Relaxed structures: AgSbTe

In AgSbTe, a fraction x of the Ag atoms was replaced by Au. Every composition used one cell of 12 atoms with 4 of these sites, and the atoms and the lattice relaxed.

AgSbTe (C2/m), relaxed in PBEsol (our DFT code):
{"group": "C2/m", "cell": {"a": 7.528, "b": 4.532, "c": 9.391, "beta": 90.92}, "sites": [["Ag", "4i", 0.1852, 0, 0.9362], ["Sb", "4i", 0.1751, 0, 0.4186], ["Te", "4i", 0.06, 0.5, 0.8059]]}

AgSbTe (C2/m), relaxed in r2SCAN (our DFT code):
{"group": "C2/m", "cell": {"a": 8.05, "b": 4.595, "c": 9.453, "beta": 90.69}, "sites": [["Ag", "4i", 0.1987, 0, 0.0682], ["Sb", "4i", 0.1791, 0, 0.5784], ["Te", "4i", 0.0802, 0.5, 0.1933]]}

AgSbTe (C2/m), relaxed in MS0 (VASP) (doubtful: this method may have relaxed the cell to another structure than the given one):
{"group": "C2/m", "cell": {"a": 7.78, "b": 4.515, "c": 9.54, "beta": 90.92}, "sites": [["Ag", "4i", 0.2259, 0, 0.9187], ["Sb", "4i", 0.1729, 0, 0.4215], ["Te", "4i", 0.0813, 0.5, 0.81]]}

AgSbTe (C2/m), relaxed in HSEsol+SOC (our DFT code) (doubtful: this method may have relaxed the cell to another structure than the given one):
{"group": "C2/m", "cell": {"a": 7.993, "b": 4.547, "c": 9.261, "beta": 90.39}, "sites": [["Ag", "4i", 0.2299, 0, 0.0853], ["Sb", "4i", 0.1792, 0, 0.5788], ["Te", "4i", 0.0839, 0.5, 0.1921]]}

AgSbTe (C2/m), relaxed in LDA (SIESTA):
{"group": "C2/m", "cell": {"a": 7.367, "b": 4.475, "c": 9.392, "beta": 90.91}, "sites": [["Ag", "4i", 0.177, 0, 0.9419], ["Sb", "4i", 0.1746, 0, 0.4171], ["Te", "4i", 0.0466, 0.5, 0.806]]}

Ag3AuSb4Te4 (Cm), relaxed in r2SCAN (our DFT code):
{"group": "Cm", "cell": {"a": 20.584, "b": 4.535, "c": 8.066, "beta": 112.8}, "sites": [["Ag", "2a", 0.0237, 0, 0.8584], ["Ag", "2a", 0.0331, 0.5, 0.3368], ["Ag", "2a", 0.4758, 0, 0.65], ["Au", "2a", 0.4644, 0.5, 0.1523], ["Sb", "2a", 0.2106, 0, 0.3896], ["Sb", "2a", 0.2107, 0.5, 0.8881], ["Sb", "2a", 0.2891, 0, 0.1128], ["Sb", "2a", 0.2904, 0.5, 0.611], ["Te", "2a", 0.0979, 0, 0.5178], ["Te", "2a", 0.098, 0.5, 0.0164], ["Te", "2a", 0.4026, 0, 0.9834], ["Te", "2a", 0.4037, 0.5, 0.4833]]}

Ag3AuSb4Te4 (Cm), relaxed in HSE06 (our DFT code) (doubtful: it relaxed to a cell whose proportions differ from the given one's by over 8%):
{"group": "Cm", "cell": {"a": 20.263, "b": 4.592, "c": 8.21, "beta": 113.73}, "sites": [["Ag", "2a", 0.0313, 0, 0.8501], ["Ag", "2a", 0.0368, 0.5, 0.3306], ["Ag", "2a", 0.4662, 0, 0.6619], ["Au", "2a", 0.4626, 0.5, 0.1537], ["Sb", "2a", 0.2105, 0.5, 0.8884], ["Sb", "2a", 0.211, 0, 0.3926], ["Sb", "2a", 0.2889, 0, 0.1094], ["Sb", "2a", 0.2903, 0.5, 0.6106], ["Te", "2a", 0.0987, 0, 0.5145], ["Te", "2a", 0.0997, 0.5, 0.0171], ["Te", "2a", 0.4019, 0.5, 0.4848], ["Te", "2a", 0.402, 0, 0.9864]]}

AgAuSb2Te2 (Cm), relaxed in PBEsol (our DFT code):
{"group": "Cm", "cell": {"a": 7.475, "b": 4.408, "c": 9.598, "beta": 90.86}, "sites": [["Ag", "2a", 0.3191, 0.5, 0.0653], ["Au", "2a", 0.1835, 0, 0.9304], ["Sb", "2a", 0.1734, 0, 0.4186], ["Sb", "2a", 0.3252, 0.5, 0.5822], ["Te", "2a", 0.0519, 0.5, 0.8047], ["Te", "2a", 0.4468, 0, 0.1987]]}

AgAuSb2Te2 (Cm), relaxed in r2SCAN (our DFT code):
{"group": "Cm", "cell": {"a": 8.018, "b": 4.491, "c": 9.576, "beta": 90.24}, "sites": [["Ag", "2a", 0.1875, 0, 0.0633], ["Au", "2a", 0.3126, 0.5, 0.93], ["Sb", "2a", 0.1772, 0, 0.5798], ["Sb", "2a", 0.3221, 0.5, 0.4219], ["Te", "2a", 0.0787, 0.5, 0.1984], ["Te", "2a", 0.422, 0, 0.8065]]}

AgAuSb2Te2 (Cm), relaxed in MS0 (VASP):
{"group": "Cm", "cell": {"a": 7.505, "b": 4.387, "c": 9.667, "beta": 91.46}, "sites": [["Ag", "2a", 0.3148, 0.5, 0.0681], ["Au", "2a", 0.192, 0, 0.9254], ["Sb", "2a", 0.1697, 0, 0.4187], ["Sb", "2a", 0.326, 0.5, 0.5822], ["Te", "2a", 0.0565, 0.5, 0.8058], ["Te", "2a", 0.441, 0, 0.1998]]}

AgAuSb2Te2 (Cm), relaxed in HSE06 (our DFT code) (doubtful: it relaxed to a cell whose proportions differ from the given one's by over 8%):
{"group": "Cm", "cell": {"a": 8.159, "b": 4.539, "c": 9.342, "beta": 90.11}, "sites": [["Ag", "2a", 0.189, 0, 0.9345], ["Au", "2a", 0.3099, 0.5, 0.0726], ["Sb", "2a", 0.1795, 0, 0.4197], ["Sb", "2a", 0.3217, 0.5, 0.5789], ["Te", "2a", 0.082, 0.5, 0.7991], ["Te", "2a", 0.4179, 0, 0.1952]]}

AgAuSb2Te2 (Cm), relaxed in HSEsol+SOC (our DFT code):
{"group": "Cm", "cell": {"a": 7.754, "b": 4.457, "c": 9.377, "beta": 90.57}, "sites": [["Ag", "2a", 0.1824, 0, 0.937], ["Au", "2a", 0.312, 0.5, 0.0705], ["Sb", "2a", 0.1786, 0, 0.4182], ["Sb", "2a", 0.3245, 0.5, 0.5802], ["Te", "2a", 0.0728, 0.5, 0.8006], ["Te", "2a", 0.4297, 0, 0.1935]]}

AgAuSb2Te2 (Cm), relaxed in LDA (SIESTA):
{"group": "Cm", "cell": {"a": 7.329, "b": 4.369, "c": 9.562, "beta": 90.65}, "sites": [["Ag", "2a", 0.3259, 0.5, 0.0622], ["Au", "2a", 0.1763, 0, 0.9364], ["Sb", "2a", 0.1736, 0, 0.4169], ["Sb", "2a", 0.3262, 0.5, 0.5834], ["Te", "2a", 0.0343, 0.5, 0.8028], ["Te", "2a", 0.4637, 0, 0.1982]]}

AgAu3Sb4Te4 (Cm), relaxed in r2SCAN (our DFT code):
{"group": "Cm", "cell": {"a": 20.958, "b": 4.389, "c": 8.032, "beta": 112.02}, "sites": [["Ag", "2a", 0.0327, 0, 0.8432], ["Au", "2a", 0.0358, 0.5, 0.3452], ["Au", "2a", 0.4635, 0, 0.6542], ["Au", "2a", 0.465, 0.5, 0.1536], ["Sb", "2a", 0.2106, 0.5, 0.8902], ["Sb", "2a", 0.2107, 0, 0.3866], ["Sb", "2a", 0.2895, 0.5, 0.6119], ["Sb", "2a", 0.29, 0, 0.1131], ["Te", "2a", 0.0991, 0, 0.5236], ["Te", "2a", 0.1003, 0.5, 0.0254], ["Te", "2a", 0.4013, 0.5, 0.4779], ["Te", "2a", 0.4016, 0, 0.9751]]}

AgAu3Sb4Te4 (Cm), relaxed in HSE06 (our DFT code) (doubtful: it relaxed to a cell whose proportions differ from the given one's by over 8%):
{"group": "Cm", "cell": {"a": 20.645, "b": 4.457, "c": 8.126, "beta": 113.15}, "sites": [["Ag", "2a", 0.0342, 0, 0.8405], ["Au", "2a", 0.0363, 0.5, 0.3436], ["Au", "2a", 0.4624, 0, 0.6554], ["Au", "2a", 0.4639, 0.5, 0.1568], ["Sb", "2a", 0.2102, 0, 0.3857], ["Sb", "2a", 0.2109, 0.5, 0.8919], ["Sb", "2a", 0.2891, 0.5, 0.6098], ["Sb", "2a", 0.2905, 0, 0.1131], ["Te", "2a", 0.0988, 0, 0.5156], ["Te", "2a", 0.101, 0.5, 0.0215], ["Te", "2a", 0.4009, 0.5, 0.4832], ["Te", "2a", 0.402, 0, 0.9829]]}

AuSbTe (C2/m), relaxed in PBEsol (our DFT code):
{"group": "C2/m", "cell": {"a": 7.524, "b": 4.226, "c": 9.819, "beta": 90.41}, "sites": [["Au", "4i", 0.1804, 0, 0.0701], ["Sb", "4i", 0.1749, 0, 0.5821], ["Te", "4i", 0.0419, 0.5, 0.202]]}

AuSbTe (C2/m), relaxed in r2SCAN (our DFT code):
{"group": "C2/m", "cell": {"a": 8.043, "b": 4.264, "c": 9.894, "beta": 91.01}, "sites": [["Au", "4i", 0.1904, 0, 0.0717], ["Sb", "4i", 0.1779, 0, 0.5792], ["Te", "4i", 0.0701, 0.5, 0.2011]]}

AuSbTe (C2/m), relaxed in MS0 (VASP):
{"group": "C2/m", "cell": {"a": 7.291, "b": 4.178, "c": 9.973, "beta": 90.14}, "sites": [["Au", "4i", 0.1736, 0, 0.9284], ["Sb", "4i", 0.1698, 0, 0.4173], ["Te", "4i", 0.0162, 0.5, 0.7989]]}

AuSbTe (C2/m), relaxed in HSE06 (our DFT code) (doubtful: it relaxed to a cell whose proportions differ from the given one's by over 8%):
{"group": "C2/m", "cell": {"a": 8.125, "b": 4.36, "c": 9.63, "beta": 90.15}, "sites": [["Au", "4i", 0.1929, 0, 0.0732], ["Sb", "4i", 0.1781, 0, 0.5795], ["Te", "4i", 0.0792, 0.5, 0.2007]]}

AuSbTe (C2/m), relaxed in HSEsol+SOC (our DFT code):
{"group": "C2/m", "cell": {"a": 7.746, "b": 4.233, "c": 9.69, "beta": 90.39}, "sites": [["Au", "4i", 0.1866, 0, 0.071], ["Sb", "4i", 0.177, 0, 0.5809], ["Te", "4i", 0.0621, 0.5, 0.2004]]}
